Relaxed structures: CoGa

In CoGa, one Ga atom in 16 was replaced by Mg, Ag or Bi. All runs used one cell of 32 atoms, in which the atoms and the lattice relaxed.

CoGa (Pm-3m), relaxed in PBEsol (GPAW):
{"group": "Pm-3m", "cell": {"a": 2.854}, "sites": [["Co", "1a", 0, 0, 0], ["Ga", "1b", 0.5, 0.5, 0.5]]}

Mg substituting for Ga in CoGa (Pm-3m), 1 in 16, relaxed in PBEsol (GPAW):
{"group": "Fm-3m", "cell": {"a": 11.436}, "sites": [["Co", "32f", 0.1243, 0.1243, 0.1243], ["Co", "32f", 0.128, 0.128, 0.372], ["Ga", "4a", 0, 0, 0], ["Ga", "8c", 0.25, 0.25, 0.25], ["Ga", "24d", 0, 0.25, 0.25], ["Ga", "24e", 0, 0, 0.2532], ["Mg", "4b", 0, 0, 0.5]]}

Ag substituting for Ga in CoGa (Pm-3m), 1 in 16, relaxed in PBEsol (GPAW):
{"group": "Fm-3m", "cell": {"a": 11.455}, "sites": [["Ag", "4b", 0, 0, 0.5], ["Co", "32f", 0.1242, 0.1242, 0.1242], ["Co", "32f", 0.129, 0.129, 0.371], ["Ga", "4a", 0, 0, 0], ["Ga", "8c", 0.25, 0.25, 0.25], ["Ga", "24d", 0, 0.25, 0.25], ["Ga", "24e", 0, 0, 0.2532]]}

Bi substituting for Ga in CoGa (Pm-3m), 1 in 16, spin-polarized, relaxed in PBEsol (GPAW):
{"group": "Fm-3m", "cell": {"a": 11.533}, "sites": [["Bi", "4b", 0, 0, 0.5], ["Co", "32f", 0.1251, 0.1251, 0.1251], ["Co", "32f", 0.128, 0.128, 0.372], ["Ga", "4a", 0, 0, 0], ["Ga", "8c", 0.25, 0.25, 0.25], ["Ga", "24d", 0, 0.25, 0.25], ["Ga", "24e", 0, 0, 0.2435]]}
